Relaxed structures: CsKAg2Te2

In CsKAg2Te2, every K atom was replaced by Li, Na or Rb. Each began in the structure of CsKAg2Te2, and the atoms and the lattice relaxed within its symmetry.

CsKAg2Te2 (P-3m1), relaxed in r2SCAN (VASP):
{"group": "P-3m1", "cell": {"a": 4.817, "c": 10.37}, "sites": [["Ag", "2d", "1/3", "2/3", 0.2738], ["Cs", "1a", 0, 0, 0], ["K", "1b", 0, 0, 0.5], ["Te", "2d", "1/3", "2/3", 0.7296]]}

CsKAg2Te2 (P-3m1), relaxed in MS-PBEl (VASP):
{"group": "P-3m1", "cell": {"a": 4.803, "c": 10.85}, "sites": [["Ag", "2d", "1/3", "2/3", 0.2701], ["Cs", "1a", 0, 0, 0], ["K", "1b", 0, 0, 0.5], ["Te", "2d", "1/3", "2/3", 0.7326]]}

CsKAg2Te2 (P-3m1), relaxed in r2SCAN+D3(BJ) (VASP):
{"group": "P-3m1", "cell": {"a": 4.795, "c": 10.127}, "sites": [["Ag", "2d", "1/3", "2/3", 0.2759], ["Cs", "1a", 0, 0, 0], ["K", "1b", 0, 0, 0.5], ["Te", "2d", "1/3", "2/3", 0.7282]]}

CsKAg2Te2 (P-3m1), relaxed in LDA (SIESTA):
{"group": "P-3m1", "cell": {"a": 4.735, "c": 9.731}, "sites": [["Ag", "2d", "1/3", "2/3", 0.2783], ["Cs", "1a", 0, 0, 0], ["K", "1b", 0, 0, 0.5], ["Te", "2d", "1/3", "2/3", 0.7286]]}

CsLiAg2Te2 (P-3m1), unstable to distortion according to a learned potential, relaxed in PBEsol (VASP):
{"group": "P-3m1", "cell": {"a": 4.659, "c": 8.951}, "sites": [["Ag", "2d", "1/3", "2/3", 0.38], ["Cs", "1a", 0, 0, 0], ["Li", "1b", 0, 0, 0.5], ["Te", "2d", "1/3", "2/3", 0.7095]]}

CsLiAg2Te2 (P-3m1), unstable to distortion according to a learned potential, relaxed in r2SCAN (VASP):
{"group": "P-3m1", "cell": {"a": 4.744, "c": 9.128}, "sites": [["Ag", "2d", "1/3", "2/3", 0.3737], ["Cs", "1a", 0, 0, 0], ["Li", "1b", 0, 0, 0.5], ["Te", "2d", "1/3", "2/3", 0.7058]]}

CsLiAg2Te2 (P-3m1), unstable to distortion according to a learned potential, relaxed in MS-PBEl (VASP):
{"group": "P-3m1", "cell": {"a": 4.723, "c": 9.261}, "sites": [["Ag", "2d", "1/3", "2/3", 0.3776], ["Cs", "1a", 0, 0, 0], ["Li", "1b", 0, 0, 0.5], ["Te", "2d", "1/3", "2/3", 0.702]]}

CsLiAg2Te2 (P-3m1), unstable to distortion according to a learned potential, relaxed in r2SCAN+D3(BJ) (VASP):
{"group": "P-3m1", "cell": {"a": 4.702, "c": 9.022}, "sites": [["Ag", "2d", "1/3", "2/3", 0.3755], ["Cs", "1a", 0, 0, 0], ["Li", "1b", 0, 0, 0.5], ["Te", "2d", "1/3", "2/3", 0.7083]]}

CsLiAg2Te2 (P-3m1), unstable to distortion according to a learned potential, relaxed in LDA (SIESTA):
{"group": "P-3m1", "cell": {"a": 4.608, "c": 8.796}, "sites": [["Ag", "2d", "1/3", "2/3", 0.388], ["Cs", "1a", 0, 0, 0], ["Li", "1b", 0, 0, 0.5], ["Te", "2d", "1/3", "2/3", 0.7159]]}

CsNaAg2Te2 (P-3m1), relaxed in PBEsol (VASP) (doubtful: two programs disagree under PBEsol):
{"group": "P-3m1", "cell": {"a": 4.764, "c": 9.084}, "sites": [["Ag", "2d", "1/3", "2/3", 0.337], ["Cs", "1a", 0, 0, 0], ["Na", "1b", 0, 0, 0.5], ["Te", "2d", "1/3", "2/3", 0.7078]]}

CsNaAg2Te2 (P-3m1), relaxed in r2SCAN (VASP) (doubtful: two programs disagree under PBEsol):
{"group": "P-3m1", "cell": {"a": 4.821, "c": 9.326}, "sites": [["Ag", "2d", "1/3", "2/3", 0.3308], ["Cs", "1a", 0, 0, 0], ["Na", "1b", 0, 0, 0.5], ["Te", "2d", "1/3", "2/3", 0.7065]]}

CsNaAg2Te2 (P-3m1), relaxed in MS-PBEl (VASP):
{"group": "P-3m1", "cell": {"a": 4.781, "c": 9.885}, "sites": [["Ag", "2d", "1/3", "2/3", 0.3098], ["Cs", "1a", 0, 0, 0], ["Na", "1b", 0, 0, 0.5], ["Te", "2d", "1/3", "2/3", 0.7098]]}

CsNaAg2Te2 (P-3m1), relaxed in r2SCAN+D3(BJ) (VASP):
{"group": "P-3m1", "cell": {"a": 4.799, "c": 9.102}, "sites": [["Ag", "2d", "1/3", "2/3", 0.3374], ["Cs", "1a", 0, 0, 0], ["Na", "1b", 0, 0, 0.5], ["Te", "2d", "1/3", "2/3", 0.7072]]}

CsNaAg2Te2 (P-3m1), relaxed in LDA (SIESTA):
{"group": "P-3m1", "cell": {"a": 4.743, "c": 8.699}, "sites": [["Ag", "2d", "1/3", "2/3", 0.3615], ["Cs", "1a", 0, 0, 0], ["Na", "1b", 0, 0, 0.5], ["Te", "2d", "1/3", "2/3", 0.7128]]}

CsRbAg2Te2 (P-3m1), relaxed in MS-PBEl (VASP):
{"group": "P-3m1", "cell": {"a": 4.817, "c": 11.194}, "sites": [["Ag", "2d", "1/3", "2/3", 0.2604], ["Cs", "1a", 0, 0, 0], ["Rb", "1b", 0, 0, 0.5], ["Te", "2d", "1/3", "2/3", 0.7409]]}

CsRbAg2Te2 (P-3m1), relaxed in r2SCAN+D3(BJ) (VASP):
{"group": "P-3m1", "cell": {"a": 4.804, "c": 10.54}, "sites": [["Ag", "2d", "1/3", "2/3", 0.2626], ["Cs", "1a", 0, 0, 0], ["Rb", "1b", 0, 0, 0.5], ["Te", "2d", "1/3", "2/3", 0.7386]]}

CsRbAg2Te2 (P-3m1), relaxed in LDA (SIESTA):
{"group": "P-3m1", "cell": {"a": 4.738, "c": 10.161}, "sites": [["Ag", "2d", "1/3", "2/3", 0.2621], ["Cs", "1a", 0, 0, 0], ["Rb", "1b", 0, 0, 0.5], ["Te", "2d", "1/3", "2/3", 0.7396]]}

CsRbAg2Te2 (P-3m1), held on the lattice of CsKAg2Te2, relaxed in HSE06 (VASP):
{"group": "P-3m1", "cell": {"a": 4.828, "c": 10.505}, "sites": [["Ag", "2d", "1/3", "2/3", 0.2618], ["Cs", "1a", 0, 0, 0], ["Rb", "1b", 0, 0, 0.5], ["Te", "2d", "1/3", "2/3", 0.7398]]}

CsRbAg2Te2 (P-3m1), held on the lattice of CsKAg2Te2, relaxed in PBEsol (VASP):
{"group": "P-3m1", "cell": {"a": 4.742, "c": 10.289}, "sites": [["Ag", "2d", "1/3", "2/3", 0.2613], ["Cs", "1a", 0, 0, 0], ["Rb", "1b", 0, 0, 0.5], ["Te", "2d", "1/3", "2/3", 0.7399]]}

CsRbAg2Te2 (P-3m1), held on the lattice of CsKAg2Te2, relaxed in r2SCAN (VASP):
{"group": "P-3m1", "cell": {"a": 4.817, "c": 10.37}, "sites": [["Ag", "2d", "1/3", "2/3", 0.2627], ["Cs", "1a", 0, 0, 0], ["Rb", "1b", 0, 0, 0.5], ["Te", "2d", "1/3", "2/3", 0.7384]]}

CsRbAg2Te2 (P-3m1), held on the lattice of CsKAg2Te2, relaxed in MS-PBEl (VASP):
{"group": "P-3m1", "cell": {"a": 4.803, "c": 10.851}, "sites": [["Ag", "2d", "1/3", "2/3", 0.2592], ["Cs", "1a", 0, 0, 0], ["Rb", "1b", 0, 0, 0.5], ["Te", "2d", "1/3", "2/3", 0.7408]]}

CsRbAg2Te2 (P-3m1), held on the lattice of CsKAg2Te2, relaxed in r2SCAN+D3(BJ) (VASP):
{"group": "P-3m1", "cell": {"a": 4.795, "c": 10.128}, "sites": [["Ag", "2d", "1/3", "2/3", 0.2638], ["Cs", "1a", 0, 0, 0], ["Rb", "1b", 0, 0, 0.5], ["Te", "2d", "1/3", "2/3", 0.7377]]}

CsRbAg2Te2 (P-3m1), held on the lattice of CsKAg2Te2, relaxed in LDA (SIESTA):
{"group": "P-3m1", "cell": {"a": 4.735, "c": 9.732}, "sites": [["Ag", "2d", "1/3", "2/3", 0.2636], ["Cs", "1a", 0, 0, 0], ["Rb", "1b", 0, 0, 0.5], ["Te", "2d", "1/3", "2/3", 0.7383]]}
